Relaxed structures: ReNiSn

Hydrostatic pressure was applied to ReNiSn. The atoms and the lattice relaxed at each pressure.

ReNiSn (P-43m), at 5 GPa, spin-polarized, relaxed in r2SCAN (VASP) (doubtful):
{"group": "P-43m", "cell": {"a": 5.803}, "sites": [["Ni", "4e", 0.2473, 0.2473, 0.2473], ["Re", "1a", 0, 0, 0], ["Re", "3d", 0, 0, 0.5], ["Sn", "1b", 0.5, 0.5, 0.5], ["Sn", "3c", 0, 0.5, 0.5]]}

ReNiSn (P-43m), at 5 GPa, spin-polarized, relaxed in PBEsol (VASP):
{"group": "P-43m", "cell": {"a": 5.771}, "sites": [["Ni", "4e", 0.2473, 0.2473, 0.2473], ["Re", "1a", 0, 0, 0], ["Re", "3d", 0, 0, 0.5], ["Sn", "1b", 0.5, 0.5, 0.5], ["Sn", "3c", 0, 0.5, 0.5]]}

ReNiSn (P-43m), at 10 GPa, spin-polarized, relaxed in r2SCAN (VASP):
{"group": "P-43m", "cell": {"a": 5.757}, "sites": [["Ni", "4e", 0.248, 0.248, 0.248], ["Re", "1a", 0, 0, 0], ["Re", "3d", 0, 0, 0.5], ["Sn", "1b", 0.5, 0.5, 0.5], ["Sn", "3c", 0, 0.5, 0.5]]}

ReNiSn (P-43m), at 10 GPa, spin-polarized, relaxed in PBEsol (VASP):
{"group": "P-43m", "cell": {"a": 5.727}, "sites": [["Ni", "4e", 0.2479, 0.2479, 0.2479], ["Re", "1a", 0, 0, 0], ["Re", "3d", 0, 0, 0.5], ["Sn", "1b", 0.5, 0.5, 0.5], ["Sn", "3c", 0, 0.5, 0.5]]}

ReNiSn (P-43m), at 15 GPa, spin-polarized, relaxed in r2SCAN (VASP):
{"group": "P-43m", "cell": {"a": 5.716}, "sites": [["Ni", "4e", 0.2485, 0.2485, 0.2485], ["Re", "1a", 0, 0, 0], ["Re", "3d", 0, 0, 0.5], ["Sn", "1b", 0.5, 0.5, 0.5], ["Sn", "3c", 0, 0.5, 0.5]]}

ReNiSn (P-43m), at 15 GPa, spin-polarized, relaxed in PBEsol (VASP):
{"group": "P-43m", "cell": {"a": 5.689}, "sites": [["Ni", "4e", 0.2485, 0.2485, 0.2485], ["Re", "1a", 0, 0, 0], ["Re", "3d", 0, 0, 0.5], ["Sn", "1b", 0.5, 0.5, 0.5], ["Sn", "3c", 0, 0.5, 0.5]]}

ReNiSn (P-43m), at 20 GPa, spin-polarized, relaxed in r2SCAN (VASP):
{"group": "P-43m", "cell": {"a": 5.68}, "sites": [["Ni", "4e", 0.2489, 0.2489, 0.2489], ["Re", "1a", 0, 0, 0], ["Re", "3d", 0, 0, 0.5], ["Sn", "1b", 0.5, 0.5, 0.5], ["Sn", "3c", 0, 0.5, 0.5]]}

ReNiSn (P-43m), at 20 GPa, spin-polarized, relaxed in PBEsol (VASP):
{"group": "P-43m", "cell": {"a": 5.653}, "sites": [["Ni", "4e", 0.2489, 0.2489, 0.2489], ["Re", "1a", 0, 0, 0], ["Re", "3d", 0, 0, 0.5], ["Sn", "1b", 0.5, 0.5, 0.5], ["Sn", "3c", 0, 0.5, 0.5]]}
